Relaxed structures: Co2FeAl

A uniaxial stress strained Co2FeAl along [001]. Positive strain is tensile. The atoms and the rest of the lattice relaxed, so that the only stress is the imposed one.

Co2FeAl (Fm-3m), -1.2% uniaxial strain along [001], spin-polarized, relaxed in r2SCAN (our DFT code):
{"group": "I4/mmm", "cell": {"a": 4.018, "c": 5.591}, "sites": [["Al", "2b", 0, 0, 0.5], ["Co", "4d", 0, 0.5, 0.25], ["Fe", "2a", 0, 0, 0]]}

Co2FeAl (Fm-3m), -1.2% uniaxial strain along [001], spin-polarized, relaxed in PBEsol (our DFT code):
{"group": "I4/mmm", "cell": {"a": 3.996, "c": 5.559}, "sites": [["Al", "2b", 0, 0, 0.5], ["Co", "4d", 0, 0.5, 0.25], ["Fe", "2a", 0, 0, 0]]}

Co2FeAl (Fm-3m), -1.2% uniaxial strain along [001], spin-polarized, relaxed in LDA (VASP):
{"group": "I4/mmm", "cell": {"a": 3.952, "c": 5.498}, "sites": [["Al", "2b", 0, 0, 0.5], ["Co", "4d", 0, 0.5, 0.25], ["Fe", "2a", 0, 0, 0]]}

Co2FeAl (Fm-3m), -1.2% uniaxial strain along [001], spin-polarized, relaxed in HSE06 (our DFT code):
{"group": "I4/mmm", "cell": {"a": 4.034, "c": 5.619}, "sites": [["Al", "2b", 0, 0, 0.5], ["Co", "4d", 0, 0.5, 0.25], ["Fe", "2a", 0, 0, 0]]}

Co2FeAl (Fm-3m), -2.4% uniaxial strain along [001], spin-polarized, relaxed in r2SCAN (our DFT code):
{"group": "I4/mmm", "cell": {"a": 4.034, "c": 5.523}, "sites": [["Al", "2b", 0, 0, 0.5], ["Co", "4d", 0, 0.5, 0.25], ["Fe", "2a", 0, 0, 0]]}

Co2FeAl (Fm-3m), -2.4% uniaxial strain along [001], spin-polarized, relaxed in PBEsol (our DFT code):
{"group": "I4/mmm", "cell": {"a": 4.013, "c": 5.491}, "sites": [["Al", "2b", 0, 0, 0.5], ["Co", "4d", 0, 0.5, 0.25], ["Fe", "2a", 0, 0, 0]]}

Co2FeAl (Fm-3m), -2.4% uniaxial strain along [001], spin-polarized, relaxed in LDA (VASP):
{"group": "I4/mmm", "cell": {"a": 3.97, "c": 5.431}, "sites": [["Al", "2b", 0, 0, 0.5], ["Co", "4d", 0, 0.5, 0.25], ["Fe", "2a", 0, 0, 0]]}

Co2FeAl (Fm-3m), -2.4% uniaxial strain along [001], spin-polarized, relaxed in HSE06 (our DFT code):
{"group": "I4/mmm", "cell": {"a": 4.049, "c": 5.551}, "sites": [["Al", "2b", 0, 0, 0.5], ["Co", "4d", 0, 0.5, 0.25], ["Fe", "2a", 0, 0, 0]]}

Co2FeAl (Fm-3m), -3.6% uniaxial strain along [001], spin-polarized, relaxed in r2SCAN (our DFT code):
{"group": "I4/mmm", "cell": {"a": 4.051, "c": 5.455}, "sites": [["Al", "2b", 0, 0, 0.5], ["Co", "4d", 0, 0.5, 0.25], ["Fe", "2a", 0, 0, 0]]}

Co2FeAl (Fm-3m), -3.6% uniaxial strain along [001], spin-polarized, relaxed in PBEsol (our DFT code):
{"group": "I4/mmm", "cell": {"a": 4.031, "c": 5.424}, "sites": [["Al", "2b", 0, 0, 0.5], ["Co", "4d", 0, 0.5, 0.25], ["Fe", "2a", 0, 0, 0]]}

Co2FeAl (Fm-3m), -3.6% uniaxial strain along [001], spin-polarized, relaxed in LDA (VASP):
{"group": "I4/mmm", "cell": {"a": 3.989, "c": 5.364}, "sites": [["Al", "2b", 0, 0, 0.5], ["Co", "4d", 0, 0.5, 0.25], ["Fe", "2a", 0, 0, 0]]}

Co2FeAl (Fm-3m), -3.6% uniaxial strain along [001], spin-polarized, relaxed in HSE06 (our DFT code):
{"group": "I4/mmm", "cell": {"a": 4.065, "c": 5.483}, "sites": [["Al", "2b", 0, 0, 0.5], ["Co", "4d", 0, 0.5, 0.25], ["Fe", "2a", 0, 0, 0]]}

Co2FeAl (Fm-3m), -3.6% uniaxial strain along [001], other dimensions held, spin-polarized, relaxed in r2SCAN (our DFT code):
{"group": "I4/mmm", "cell": {"a": 4.001, "c": 5.455}, "sites": [["Al", "2b", 0, 0, 0.5], ["Co", "4d", 0, 0.5, 0.25], ["Fe", "2a", 0, 0, 0]]}

Co2FeAl (Fm-3m), -3.6% uniaxial strain along [001], other dimensions held, spin-polarized, relaxed in PBEsol (our DFT code):
{"group": "I4/mmm", "cell": {"a": 3.978, "c": 5.424}, "sites": [["Al", "2b", 0, 0, 0.5], ["Co", "4d", 0, 0.5, 0.25], ["Fe", "2a", 0, 0, 0]]}

Co2FeAl (Fm-3m), -3.6% uniaxial strain along [001], other dimensions held, spin-polarized, relaxed in LDA (VASP):
{"group": "I4/mmm", "cell": {"a": 3.935, "c": 5.364}, "sites": [["Al", "2b", 0, 0, 0.5], ["Co", "4d", 0, 0.5, 0.25], ["Fe", "2a", 0, 0, 0]]}

Co2FeAl (Fm-3m), -3.6% uniaxial strain along [001], other dimensions held, spin-polarized, relaxed in HSE06 (our DFT code):
{"group": "I4/mmm", "cell": {"a": 4.022, "c": 5.483}, "sites": [["Al", "2b", 0, 0, 0.5], ["Co", "4d", 0, 0.5, 0.25], ["Fe", "2a", 0, 0, 0]]}
